Relaxed structures from a DFT study of Ca on Pb's site in PbZrO3 (Pbam)

They can include metastable forms and reference structures, such as a clean host or a free molecule. Learned potentials proposed many of the starting structures, and made any amorphous part.

A periodic cell (CaO48Pb15Zr16), relaxed in r2SCAN:
80
Lattice="-5.9157 0 8.2202 5.9157 0 8.2202 0 11.8259 0" pbc="T T T"
O 0.244 2.754 1.786
O -0.168 8.995 1.781
Zr 1.415 4.417 2.041
Zr -1.419 7.381 2.051
O -0.027 5.877 2.189
O -0.02 11.809 2.438
Pb 1.145 1.466 4.075
O -1.335 1.841 4.114
O 1.634 4.058 4.098
Pb -1.808 4.474 4.081
Pb 1.812 7.374 4.115
O -1.624 7.749 4.104
O 1.338 9.999 4.095
Pb -1.14 10.379 4.105
O -2.954 5.893 5.793
O 2.96 5.912 5.774
O -0.012 11.813 5.793
O 0.015 5.923 6.01
O 2.965 11.824 6.023
O -3.006 0.053 6.086
Zr -1.531 1.473 6.165
Zr 4.394 1.476 6.175
Zr 1.421 4.445 6.156
Zr -1.42 7.377 6.161
Zr -4.386 10.366 6.177
Zr 1.54 10.366 6.153
O 0.179 2.832 6.413
O 3.162 3.108 6.389
O -3.145 8.743 6.406
O 2.771 8.728 6.391
O -0.179 8.998 6.399
O -2.819 3.036 6.502
O -1.162 1.123 8.219
O 4.741 1.133 8.217
Ca -4.716 1.462 8.221
Pb 1.206 1.534 8.214
Pb -1.756 4.368 8.217
Pb 4.166 4.391 8.214
O -4.153 4.805 8.217
O 1.787 4.776 8.216
O 4.127 7.037 8.218
O -1.772 7.063 8.218
Pb -4.155 7.409 8.217
Pb 1.74 7.456 8.221
Pb -1.197 10.29 8.218
Pb 4.695 10.334 8.218
O 1.188 10.68 8.216
O -4.755 10.822 8.217
O -2.817 3.037 9.93
O 0.18 2.829 10.022
O 3.164 3.114 10.047
O -3.14 8.745 10.028
O 2.778 8.734 10.041
O -0.176 8.994 10.035
O -3.019 0.064 10.343
Zr -1.532 1.472 10.274
Zr 4.391 1.475 10.258
Zr 1.42 4.447 10.275
Zr -1.418 7.375 10.273
Zr -4.386 10.365 10.257
Zr 1.539 10.365 10.281
O 2.96 0.001 10.415
O 0.01 5.918 10.427
O -2.958 5.899 10.642
O -0.015 11.812 10.639
O 2.956 5.915 10.66
O -1.337 1.844 12.321
O 1.632 4.058 12.335
Pb -1.81 4.479 12.35
Pb 1.817 7.371 12.33
O -1.625 7.749 12.331
O 1.337 9.995 12.338
Pb -1.134 10.382 12.335
Pb 1.145 1.456 12.355
O -0.019 11.811 13.995
O -0.026 5.878 14.241
Zr 1.414 4.414 14.394
Zr -1.418 7.382 14.387
O -0.173 8.999 14.65
O 0.24 2.755 14.652

A periodic cell (CaO48Pb15Zr16, charge +2), relaxed in r2SCAN:
80
Lattice="-5.9157 0 8.2202 5.9157 0 8.2202 0 11.8259 0" pbc="T T T"
O -0.172 2.356 0.904
O -0.162 8.984 1.757
Zr -1.398 7.357 2.037
O -0.117 5.721 2.128
Zr -1.602 1.385 2.231
O -0.041 11.811 2.51
Pb -1.76 4.534 4.026
O -1.297 1.921 4.147
O 1.423 3.996 4.056
O -1.571 7.682 4.1
O 1.341 10.014 4.137
Pb 1.279 1.369 4.229
Pb 1.823 7.496 4.236
Pb -1.098 10.262 4.191
O -2.942 5.894 5.835
O 2.935 5.926 5.767
O -0.015 11.805 5.806
O 2.898 0.123 6.098
Zr 1.421 4.425 6.128
O 0.014 5.91 6.082
O -3.045 0.12 6.165
Zr -1.482 1.481 6.17
Zr -1.413 7.363 6.182
Zr -4.382 10.374 6.154
Zr 1.56 10.372 6.225
O 3.213 3.176 6.291
O 2.783 8.731 6.36
O -3.094 8.79 6.413
O -0.163 9.006 6.358
O 0.202 2.794 6.458
O -2.853 2.986 6.573
Ca -4.341 1.452 7.885
O -1.204 1.117 8.24
Pb -1.76 4.403 8.161
O 1.758 4.735 8.222
O -4.167 4.845 8.211
O -1.763 7.072 8.239
O 4.116 7.056 8.215
Pb -4.158 7.486 8.199
Pb -1.229 10.29 8.209
Pb 4.794 10.3 8.236
O 1.169 10.681 8.235
O -4.709 10.839 8.244
O 4.867 1.416 8.326
Pb 1.197 1.518 8.294
Pb 4.179 4.407 8.278
Pb 1.734 7.369 8.251
O -3.096 2.86 9.825
O 0.115 2.845 10.086
O 3.17 3.101 10.145
O 2.765 8.703 10.105
O -3.149 8.751 10.05
O -0.202 9.024 10.067
Zr -1.591 1.497 10.257
Zr 1.404 4.456 10.278
Zr -4.328 4.55 10.304
Zr -1.417 7.407 10.291
Zr 1.512 10.329 10.286
Zr -4.385 10.39 10.277
O 2.897 0.011 10.37
O 0.047 5.981 10.442
O -2.926 11.785 10.485
O -0.031 0.009 10.64
O -2.936 5.868 10.64
O 2.94 5.929 10.621
Pb 1.134 1.56 12.291
O -1.375 1.823 12.32
O 1.618 4.096 12.336
Pb 1.827 7.391 12.263
O -1.634 7.743 12.349
Pb -1.175 10.441 12.255
O 1.317 10.021 12.35
Pb -1.617 4.547 12.579
O -0.061 11.799 14.091
O -0.114 5.808 14.182
Zr -1.478 1.521 14.32
Zr 1.446 4.45 14.398
Zr -1.413 7.419 14.41
O 0.262 2.758 14.512
O -0.107 8.957 14.771

A periodic cell (CaO48Pb15Zr16, charge -2), relaxed in r2SCAN:
80
Lattice="-5.9157 0 8.2202 5.9157 0 8.2202 0 11.8259 0" pbc="T T T"
O -0.177 9.009 1.697
O 0.205 2.765 1.964
Zr -1.408 7.385 2.026
Zr 1.41 4.474 2.067
O -0.047 5.849 2.203
O -0.028 11.801 2.461
Pb 1.138 1.48 3.995
Pb -1.796 4.532 4.026
O -1.355 1.821 4.147
O 1.655 4.07 4.116
O -1.503 7.585 4.066
O 1.293 10.015 4.067
Pb 1.769 7.637 4.161
Pb -1.113 10.361 4.153
O 0.031 -0.001 5.792
O 2.996 5.864 5.849
O -2.851 5.753 5.924
O -3.146 8.665 6.018
O 0.049 5.95 6.119
Zr -1.44 7.361 6.138
O -2.935 11.779 6.061
O 2.985 11.811 6.067
Zr -1.524 1.441 6.189
Zr 4.386 1.49 6.163
Zr 1.414 4.461 6.153
O 2.755 8.684 6.228
Zr 1.538 10.38 6.162
O -0.189 9.018 6.263
Zr -4.388 10.381 6.339
O 3.141 3.103 6.377
O 0.145 2.855 6.473
O -2.887 2.899 6.574
O -1.138 1.07 8.222
O 4.69 1.301 8.224
Pb 1.183 1.553 8.231
Ca -4.677 1.811 8.234
O -4.353 4.43 8.226
Pb 4.134 4.405 8.236
O 1.794 4.785 8.219
O 4.04 7.041 8.224
O -1.673 7.517 8.222
Pb -4.18 7.861 8.227
Pb -1.303 10.088 8.222
O 1.296 10.53 8.223
Pb 4.667 10.534 8.23
O -4.929 11.269 8.222
Pb -1.859 4.294 8.253
Pb 1.68 7.375 8.251
O -2.915 2.862 9.852
O 0.097 2.896 9.943
O 3.09 3.06 10.051
Zr -4.384 10.382 10.113
O 2.728 8.659 10.198
O -0.216 9.048 10.168
Zr -1.521 1.436 10.269
Zr 4.381 1.492 10.287
Zr 1.411 4.456 10.298
O 0.094 5.994 10.291
Zr -1.445 7.355 10.314
Zr 1.537 10.381 10.287
O -3.157 8.644 10.439
O -2.893 11.735 10.373
O 3.016 11.776 10.383
O -2.816 5.722 10.489
O 0.058 0.024 10.649
O 3.023 5.832 10.577
O -1.36 1.825 12.302
O 1.64 4.076 12.329
Pb 1.784 7.634 12.31
Pb -1.12 10.341 12.278
O -1.47 7.582 12.377
O 1.291 10.008 12.375
Pb 1.165 1.461 12.489
Pb -1.781 4.52 12.466
O -0.04 11.791 13.979
O -0.082 5.816 14.261
Zr 1.411 4.475 14.392
Zr -1.413 7.388 14.424
O 0.233 2.741 14.481
O -0.163 8.999 14.751

A periodic cell (CaO48Pb15Zr16, charge -1, atomic moments summing to 0.6 μB), relaxed in r2SCAN:
80
Lattice="-5.9157 0 8.2202 5.9157 0 8.2202 0 11.8259 0" pbc="T T T"
O -0.173 9.005 1.71
O 0.193 2.785 1.936
Zr -1.412 7.391 2.033
Zr 1.405 4.469 2.069
O -0.008 5.901 2.213
O -0.009 11.802 2.466
Pb 1.131 1.492 4.036
Pb -1.803 4.529 4.048
O -1.361 1.83 4.139
O 1.664 4.07 4.12
O -1.574 7.644 4.078
O 1.31 10 4.086
Pb 1.814 7.571 4.151
Pb -1.147 10.39 4.178
O 0.026 0.001 5.787
O -2.858 5.766 5.902
O 3.006 5.854 5.857
O -2.921 11.769 6.019
O 0.055 5.967 6.068
O -3.169 8.679 6.12
O 2.99 11.807 6.074
Zr -1.531 1.454 6.186
Zr 4.394 1.49 6.174
Zr 1.408 4.462 6.162
Zr -1.435 7.369 6.157
Zr 1.545 10.382 6.154
O 2.74 8.686 6.287
O -0.205 9.029 6.313
Zr -4.398 10.378 6.257
O 3.125 3.08 6.402
O 0.137 2.856 6.456
O -2.904 2.896 6.585
O -1.152 1.038 8.224
O 4.747 1.242 8.224
Pb 1.185 1.563 8.228
Ca -4.671 1.778 8.234
Pb 4.132 4.42 8.237
O -4.307 4.534 8.225
O 1.78 4.787 8.222
O 4.069 7.044 8.225
O -1.735 7.369 8.222
Pb 1.705 7.398 8.234
Pb -4.199 7.727 8.225
Pb -1.209 10.204 8.222
Pb 4.705 10.477 8.227
O 1.208 10.582 8.222
O -4.821 11.138 8.221
Pb -1.869 4.331 8.252
O -2.935 2.86 9.839
O 0.097 2.889 9.966
O 3.083 3.042 10.023
O -0.22 9.042 10.132
O 2.721 8.669 10.15
Zr -4.394 10.373 10.185
Zr -1.531 1.45 10.269
Zr 4.39 1.492 10.277
Zr 1.41 4.456 10.292
Zr -1.434 7.359 10.291
O -3.174 8.661 10.339
Zr 1.543 10.381 10.291
O 0.099 6.003 10.355
O -2.892 11.736 10.428
O 3.015 11.777 10.369
O -2.824 5.73 10.508
O 3.031 5.83 10.584
O 0.042 0.017 10.653
Pb -1.152 10.381 12.245
O -1.36 1.834 12.308
O 1.654 4.065 12.327
Pb 1.818 7.566 12.31
Pb 1.145 1.486 12.448
Pb -1.792 4.518 12.443
O -1.565 7.626 12.366
O 1.312 9.999 12.356
O -0.026 11.791 13.973
O -0.044 5.867 14.242
Zr 1.409 4.469 14.389
Zr -1.415 7.394 14.419
O 0.221 2.762 14.509
O -0.158 8.993 14.742

A periodic cell (CaO48Pb15Zr16), relaxed in r2SCAN:
80
Lattice="-5.9157 0 8.2202 5.9157 0 8.2202 0 11.8259 0" pbc="T T T"
O -0.204 9.018 1.803
O 0.215 2.784 1.876
Zr 1.436 4.42 2.08
Zr -1.416 7.362 2.054
O 0.02 5.911 2.236
O 0.022 0.026 2.497
O -1.361 1.846 4.116
O 1.673 3.904 4.112
Pb -1.816 4.427 4.113
Pb 1.797 7.392 4.056
O -1.637 7.74 4.104
O 1.317 9.957 4.104
Pb -1.168 10.414 4.06
Ca 1.07 1.527 4.163
O -0.052 11.791 5.746
O -3.01 5.944 5.806
O 2.9 5.945 5.762
O 2.799 0.166 5.898
O -3.031 0.058 6.018
O -0.052 5.848 5.989
Zr 1.419 4.439 6.143
Zr -1.425 7.373 6.147
Zr 1.52 10.392 6.129
Zr -1.539 1.454 6.153
Zr 4.367 1.456 6.164
Zr -4.391 10.358 6.155
O 0.265 2.735 6.317
O -2.734 3.125 6.386
O 3.225 3.161 6.369
O -3.1 8.781 6.434
O 2.827 8.81 6.429
O -0.138 8.957 6.445
O -1.17 1.158 8.213
O 4.729 1.172 8.216
Pb -4.7 1.538 8.231
Pb 1.207 1.532 8.212
Pb -1.754 4.381 8.22
Pb 4.173 4.396 8.234
O -4.156 4.731 8.23
O 1.777 4.718 8.199
O -1.782 7.046 8.218
O 4.131 7.034 8.218
Pb -4.161 7.475 8.207
Pb 1.749 7.477 8.2
Pb -1.2 10.273 8.2
Pb 4.718 10.271 8.202
O -4.736 10.713 8.229
O 1.189 10.709 8.205
O 0.183 2.828 10.039
O -2.769 3.084 10.003
O 2.751 8.719 10.038
O -3.151 8.751 10.044
O -0.191 8.999 10.015
O 3.151 3.094 10.06
Zr -1.526 1.479 10.275
Zr 4.396 1.472 10.292
Zr 1.425 4.443 10.267
Zr -1.422 7.363 10.274
Zr -4.385 10.403 10.288
Zr 1.539 10.377 10.27
O 0.026 5.935 10.408
O 2.995 11.794 10.415
O -2.993 0.058 10.508
O 2.959 5.909 10.638
O -0.014 11.81 10.631
O -2.968 5.907 10.668
O -1.33 1.846 12.329
O 1.622 4.069 12.33
Pb 1.811 7.378 12.264
O -1.619 7.76 12.327
O 1.319 9.984 12.326
Pb -1.159 10.393 12.262
Pb 1.147 1.52 12.396
Pb -1.783 4.431 12.4
O -0.084 11.758 14.024
O -0.087 5.835 14.248
Zr 1.42 4.464 14.391
Zr -1.433 7.385 14.372
O 0.248 2.757 14.559
O -0.124 8.932 14.684

A periodic cell (CaO48Pb15Zr16, charge +2), relaxed in r2SCAN:
80
Lattice="-5.9157 0 8.2202 5.9157 0 8.2202 0 11.8259 0" pbc="T T T"
O -0.224 9.082 1.822
O 0.521 1.692 2.139
Zr -1.395 7.349 2.052
O -0.059 5.789 2.183
O 0.155 0.264 2.494
O -1.409 1.878 4.102
O 1.544 3.906 4.077
Pb -1.815 4.423 4.096
O -1.626 7.755 4.098
O 1.28 10.047 4.069
Pb 1.812 7.484 4.248
Pb -1.182 10.198 4.241
Ca 1.192 1.518 4.38
O 2.92 5.94 5.761
O -3.028 5.988 5.846
O -0.059 11.82 5.81
O 2.755 0.212 5.883
O -0.008 5.909 5.974
O -3.059 0.064 6.089
Zr -1.554 1.453 6.111
Zr 1.407 4.45 6.122
Zr 1.519 10.419 6.148
Zr 4.357 1.456 6.196
Zr -1.433 7.352 6.174
O 0.235 2.767 6.348
O 3.218 3.199 6.284
O 2.774 8.773 6.325
O -0.212 9.04 6.275
O -2.758 3.132 6.39
O -3.09 8.817 6.434
Pb -4.592 1.4 8.028
Pb -4.138 7.449 8.139
O -1.2 1.188 8.206
O 4.706 1.288 8.244
Pb 1.142 1.532 8.231
Pb -1.734 4.319 8.192
Pb 4.156 4.45 8.185
O -4.211 4.718 8.242
O 1.792 4.743 8.19
O -1.755 7.054 8.22
O 4.127 7.061 8.204
Pb 1.76 7.45 8.226
Pb 4.704 10.247 8.222
Pb -1.237 10.333 8.178
O 1.193 10.666 8.192
O -4.777 10.776 8.242
O 0.16 2.862 10.045
O -2.833 3.078 9.961
O 2.751 8.705 10.046
O -3.118 8.77 9.98
O -0.212 9.05 10.048
O 3.204 3.168 10.092
Zr -1.565 1.494 10.27
Zr 4.246 1.459 10.301
Zr 1.413 4.472 10.261
Zr -1.399 7.405 10.272
Zr -4.323 10.324 10.256
Zr 1.527 10.351 10.263
Zr -4.295 4.589 10.353
O 0.062 5.995 10.406
O 3.008 11.75 10.391
O -2.913 11.788 10.425
O 0.01 0.028 10.6
O 2.954 5.951 10.615
O -2.978 5.966 10.665
Pb 1.788 7.348 12.234
Pb -1.185 10.439 12.203
O -1.377 1.819 12.32
O 1.627 4.125 12.317
O -1.626 7.792 12.321
O 1.304 10.014 12.328
Pb 1.092 1.545 12.355
Pb -1.649 4.38 12.561
O -0.088 11.802 14.076
O -0.11 5.823 14.215
O 0.183 2.812 14.448
Zr 1.433 4.452 14.399
Zr -1.416 7.402 14.356
Zr 1.493 10.342 14.355
O -0.113 8.932 14.731

A periodic cell (CaO48Pb15Zr16, charge -1, atomic moments summing to 0.5 μB), relaxed in r2SCAN:
80
Lattice="-5.9157 0 8.2202 5.9157 0 8.2202 0 11.8259 0" pbc="T T T"
O -0.104 8.941 1.699
O 0.293 2.702 1.898
Zr 1.429 4.43 2.052
O -0.11 5.777 2.064
Zr -1.446 7.373 2.098
O -0.07 11.769 2.489
Ca 1.105 1.521 4.102
O -1.312 1.857 4.102
O 1.636 3.965 4.099
Pb -1.809 4.349 4.093
Pb 1.697 7.407 4.102
O -1.061 7.617 4.105
O 1.303 9.942 4.101
Pb -1.165 10.382 4.098
O -0.073 11.763 5.717
O -3.05 5.998 5.805
O 2.837 6.001 5.818
O 2.785 0.189 5.861
O -3.024 0.075 5.992
Zr -1.526 1.477 6.141
O -0.098 5.781 6.138
Zr -1.435 7.368 6.113
Zr 1.527 10.401 6.141
Zr 4.371 1.469 6.164
Zr 1.429 4.428 6.152
Zr -4.379 10.382 6.161
O 0.297 2.699 6.298
O -2.703 3.155 6.275
O 3.249 3.183 6.288
O 2.87 8.859 6.445
O -3.038 8.847 6.461
O -0.098 8.937 6.509
O -1.193 1.223 8.207
O 4.721 1.224 8.213
Pb -4.686 1.543 8.202
Pb 1.226 1.542 8.222
Pb -1.683 4.464 8.224
Pb 4.242 4.479 8.204
O -4.12 4.642 8.212
O 1.797 4.634 8.207
O -1.789 7.018 8.214
O 4.131 7.017 8.207
Pb 1.766 7.493 8.169
Pb -1.196 10.205 8.219
Pb 4.71 10.198 8.205
O -4.698 10.769 8.222
O 1.215 10.77 8.197
Pb -4.15 7.484 8.255
O -0.089 8.902 9.947
O 2.884 8.858 9.933
O -3.046 8.864 9.974
O 0.263 2.741 10.099
O -2.677 3.178 10.116
O 3.212 3.155 10.157
O -0.159 5.749 10.247
Zr -1.546 1.472 10.26
Zr 4.39 1.478 10.28
Zr 1.427 4.458 10.256
Zr -1.428 7.353 10.288
Zr -4.391 10.401 10.278
Zr 1.538 10.384 10.259
O 2.895 0.073 10.431
O -3.13 0.187 10.559
O -3.089 6.01 10.591
O 2.866 5.991 10.612
O -0.122 11.735 10.585
Pb 1.166 1.585 12.326
O -1.295 1.854 12.32
O 1.597 4.073 12.321
Pb -1.811 4.341 12.34
Pb 1.721 7.419 12.328
O -1.635 7.739 12.319
O 1.259 10.034 12.319
Pb -1.162 10.394 12.319
O -0.122 11.735 14.05
Zr 1.43 4.458 14.384
O -0.175 5.725 14.406
Zr -1.42 7.351 14.351
O 0.268 2.736 14.536
O -0.09 8.903 14.695

A periodic cell (CaO48Pb15Zr16, charge +2), relaxed in r2SCAN:
80
Lattice="-5.9157 0 8.2202 5.9157 0 8.2202 0 11.8259 0" pbc="T T T"
O 0.084 2.944 1.695
O -0.253 9.076 1.835
Zr 1.431 4.425 2.083
Zr -1.375 7.366 2.078
O 0.209 6.085 2.188
O 0.059 0.165 2.555
Pb 1.782 7.431 3.948
Pb -1.217 10.39 3.998
O -1.372 2.334 4.084
O 1.686 3.899 4.094
O -1.646 7.786 4.091
O 1.304 9.979 4.096
Ca 1.215 1.507 4.275
Pb -1.976 4.432 4.45
O -0.358 5.542 5.638
O -0.118 0.017 5.667
O -3.06 5.937 5.731
O 2.806 5.988 5.792
O 2.716 0.224 5.877
O -3.064 0.137 5.951
Zr 1.407 4.418 6.139
Zr -1.481 7.437 6.114
Zr 1.501 10.383 6.112
Zr 4.339 1.445 6.168
Zr -1.498 1.461 6.204
Zr 4.432 7.413 6.158
Zr -4.398 10.382 6.164
O -2.655 3.258 6.312
O 0.311 2.694 6.362
O 3.178 3.164 6.381
O -3.081 8.78 6.383
O -0.112 8.912 6.41
O 2.866 8.891 6.416
O 4.697 1.135 8.224
O -1.254 1.192 8.201
Pb -4.71 1.541 8.244
Pb 4.164 4.388 8.247
O -4.143 4.771 8.213
O 1.698 4.827 8.201
O -1.724 7.059 8.19
Pb 1.711 7.499 8.185
Pb -1.19 10.255 8.242
Pb 4.705 10.269 8.157
O -4.73 10.722 8.232
O 1.194 10.681 8.202
Pb 1.266 1.55 8.277
Pb -1.747 4.391 8.289
O 4.08 7.054 8.263
Pb -4.177 7.461 8.266
O 2.978 2.95 9.852
O 0.099 2.922 10.049
O -2.852 3.033 9.982
O 2.658 8.6 10.117
O -3.182 8.728 10.08
O -0.232 9.065 10.057
Zr -1.541 1.483 10.293
Zr 4.409 1.533 10.268
Zr 1.446 4.397 10.273
Zr -1.374 7.343 10.266
Zr -4.397 10.426 10.296
Zr 1.555 10.401 10.266
O 0.226 6.067 10.422
O -2.949 0.009 10.515
O 3.06 11.772 10.492
O 0.024 0.025 10.591
O -2.854 5.854 10.611
O 3.31 5.571 10.866
Pb 1.722 7.508 12.24
Pb -1.185 10.34 12.215
O -1.384 1.848 12.339
O -1.577 7.731 12.322
O 1.31 10.004 12.327
Pb 1.161 1.48 12.44
O 1.661 4.023 12.363
Pb -1.808 4.415 12.418
O -0.112 11.752 14.046
O -0.157 5.829 14.283
Zr 1.309 4.481 14.448
O 0.224 2.754 14.581
O -0.104 8.915 14.685

A periodic cell (CaO48Pb15Zr16, charge +2), relaxed in r2SCAN:
80
Lattice="-5.9157 0 8.2202 5.9157 0 8.2202 0 11.8259 0" pbc="T T T"
O 0.315 2.683 1.865
O -0.16 8.972 1.939
Zr 1.453 4.393 2.071
Zr -1.433 7.342 2.066
O -0.086 5.767 2.213
O -0.031 11.773 2.431
Ca 1.161 1.463 3.9
Pb -1.231 10.266 3.924
Pb -1.786 4.396 4.005
O -1.279 1.817 4.096
O 1.656 3.848 4.146
Pb 1.845 7.438 4.068
O -1.629 7.74 4.122
O 1.325 10.043 4.147
O 3.088 5.712 5.829
O -2.912 5.856 5.832
O 0.34 0.363 5.921
O 3.207 11.555 5.941
O 0.103 5.972 6.002
O -2.825 11.677 5.992
Zr -1.594 1.452 6.064
Zr 1.425 4.46 6.133
Zr 1.542 10.358 6.133
Zr 4.399 1.399 6.159
Zr -1.395 7.367 6.16
Zr -4.357 10.32 6.164
O -2.917 2.962 6.372
O -3.179 8.644 6.386
O 2.722 8.667 6.401
O -0.194 9.083 6.494
O -0.043 3.002 6.591
O 2.657 2.497 6.743
Pb 0.991 1.476 7.855
Pb -1.728 4.364 8.127
O 4.752 1.044 8.223
O -1.229 1.057 8.193
Pb -4.71 1.515 8.175
Pb 4.224 4.424 8.248
O -4.196 4.695 8.229
O 1.837 4.784 8.189
O 4.195 7.018 8.229
O -1.777 7.07 8.217
Pb -4.152 7.343 8.223
Pb -1.287 10.253 8.229
Pb 4.68 10.269 8.217
O -4.694 10.625 8.228
O 1.258 11.084 8.227
Pb 1.74 7.406 8.258
O 0.462 2.57 9.739
O -0.055 8.91 9.875
O 2.863 8.826 9.959
O -2.608 3.151 10.084
O 3.295 3.174 10.117
O -3.074 8.773 10.106
Zr 1.468 4.406 10.208
Zr -1.538 1.391 10.281
Zr 4.403 1.425 10.254
Zr -1.39 7.373 10.256
Zr 1.515 10.349 10.3
Zr -4.385 10.361 10.271
O -0.115 5.73 10.358
O 2.938 0.018 10.534
O -3.124 0.173 10.521
O 2.899 5.936 10.617
O -3.016 5.932 10.65
O -0.066 11.761 10.715
Pb 1.206 1.361 12.239
Pb -1.705 4.466 12.154
O -1.365 1.857 12.336
O 1.537 4.061 12.284
O -1.608 7.666 12.324
O 1.404 9.975 12.322
Pb 1.78 7.31 12.461
Pb -1.213 10.306 12.495
O 0.096 0.046 14.02
O 0.14 6.024 14.255
Zr 1.399 4.392 14.356
Zr -1.42 7.327 14.39
O -0.245 9.044 14.541
O -0.038 2.939 14.684

A periodic cell (CaO48Pb15Zr16), relaxed in r2SCAN:
80
Lattice="-5.9157 0 8.2202 5.9157 0 8.2202 0 11.8259 0" pbc="T T T"
O -0.174 8.975 1.789
O 0.241 2.74 1.873
Zr 1.422 4.409 2.068
Zr -1.42 7.351 2.061
O -0.022 5.857 2.226
O -0.026 11.805 2.485
Ca 1.084 1.488 4.105
O -1.358 1.838 4.101
O 1.669 3.886 4.102
Pb -1.818 4.385 4.122
Pb 1.798 7.377 4.104
O -1.642 7.723 4.107
O 1.309 9.945 4.104
Pb -1.176 10.388 4.097
O -0.025 11.805 5.728
O -2.989 5.917 5.798
O 2.922 5.915 5.764
O 2.842 0.106 5.889
O -2.987 0.003 6.014
O -0.022 5.855 5.977
Zr -1.531 1.445 6.14
Zr 1.435 4.41 6.135
Zr 1.52 10.378 6.135
Zr 4.366 1.454 6.161
Zr -1.417 7.349 6.152
Zr -4.388 10.349 6.157
O 0.233 2.751 6.335
O -2.745 3.106 6.361
O 3.172 3.098 6.417
O -3.134 8.735 6.42
O 2.799 8.774 6.414
O -0.172 8.97 6.434
O 4.733 1.144 8.216
O -1.191 1.16 8.215
Pb -4.714 1.508 8.218
Pb 1.214 1.526 8.203
Pb -1.748 4.367 8.204
Pb 4.156 4.365 8.218
O -4.147 4.706 8.228
O 1.761 4.718 8.203
O -1.788 7.016 8.216
O 4.136 7.032 8.214
Pb -4.164 7.456 8.224
Pb 1.755 7.458 8.212
Pb -1.198 10.248 8.214
Pb 4.711 10.238 8.222
O -4.734 10.7 8.225
O 1.181 10.704 8.203
O 3.168 3.104 10.046
O 2.793 8.75 10.004
O -3.112 8.775 10.018
O -0.147 8.938 9.975
O 0.22 2.771 10.074
O -2.712 3.133 10.056
Zr -1.545 1.448 10.272
Zr 4.381 1.447 10.284
Zr 1.421 4.437 10.261
Zr -1.43 7.363 10.278
Zr 1.528 10.349 10.276
Zr -4.395 10.377 10.292
O 2.927 0.003 10.421
O -0.052 5.853 10.418
O -3.088 0.122 10.534
O 2.92 5.928 10.629
O -0.068 11.761 10.63
O -3.004 5.92 10.671
Pb 1.137 1.5 12.322
O -1.332 1.837 12.328
O 1.621 4.059 12.325
Pb -1.791 4.408 12.284
Pb 1.803 7.346 12.339
O -1.622 7.748 12.324
O 1.307 9.968 12.325
Pb -1.165 10.379 12.341
O -0.058 11.769 14.018
O -0.013 5.885 14.242
Zr 1.415 4.431 14.389
Zr -1.43 7.351 14.37
O 0.209 2.775 14.582
O -0.164 8.955 14.654

A periodic cell (CaO48Pb15Zr16, charge -2), relaxed in r2SCAN:
80
Lattice="-5.9157 0 8.2202 5.9157 0 8.2202 0 11.8259 0" pbc="T T T"
O 0.234 2.733 1.872
Zr -1.412 7.394 2.044
Zr 1.414 4.407 2.083
O 0.001 8.827 2.151
O -0.071 5.8 2.304
O -0.007 11.787 2.54
Pb -1.811 4.432 4.039
Pb 1.729 7.461 4.025
Ca 1.073 1.522 4.089
O -1.357 1.819 4.122
O 1.678 3.876 4.12
O -1.697 7.69 4.146
Pb -1.197 10.332 4.116
O 1.584 10.013 4.152
O 2.374 0.647 5.791
O -2.98 5.902 5.847
O 2.929 5.904 5.756
O -0.137 11.701 5.804
O -0.005 5.848 6.003
O -2.963 0 6.065
Zr -1.527 1.453 6.149
Zr 1.655 10.524 6.118
Zr 4.264 1.362 6.151
Zr 1.45 4.402 6.162
Zr -1.39 7.335 6.174
Zr 4.435 7.297 6.184
Zr -4.358 10.355 6.172
O 0.201 2.773 6.356
O 3.233 3.172 6.425
O -0.098 8.932 6.396
O -2.819 3.045 6.457
O -3.096 8.734 6.467
O 2.79 8.711 6.552
Pb 4.407 10.305 7.881
Pb -4.748 1.512 8.122
Pb -1.113 10.28 8.092
O -1.174 1.165 8.23
O 4.673 1.183 8.218
Pb 1.212 1.537 8.235
Pb -1.768 4.335 8.235
Pb 4.203 4.306 8.238
O 1.761 4.675 8.227
O -1.773 7.014 8.241
O 4.206 6.96 8.241
Pb -4.112 7.486 8.248
Pb 1.694 7.506 8.242
O -4.679 10.604 8.225
O 1.278 10.735 8.19
O -4.176 4.723 8.254
O -0.069 8.896 9.907
O 2.796 8.705 10.003
O -3.084 8.769 10.016
O 0.16 2.841 10.093
O -2.725 3.11 10.065
O 3.174 3.089 10.112
Zr -1.543 1.407 10.287
Zr 4.389 1.411 10.299
Zr 1.403 4.44 10.283
Zr -1.417 7.402 10.303
Zr -4.418 10.382 10.255
Zr 1.508 10.351 10.328
O 2.966 11.8 10.412
O -3.08 0.119 10.493
O -0.043 5.882 10.456
O 0.036 0.012 10.587
O -3.019 5.934 10.66
O 2.933 5.908 10.686
Pb 1.129 1.461 12.345
O -1.328 1.786 12.346
Pb -1.802 4.359 12.324
O -1.694 7.774 12.343
O 1.575 9.996 12.335
O 1.612 4.073 12.351
Pb 1.829 7.367 12.357
Pb -1.353 10.275 12.646
O 0.091 0.064 14.048
O -0.022 5.888 14.237
Zr 1.407 4.424 14.396
O -0.226 9.024 14.446
O 0.144 2.821 14.618
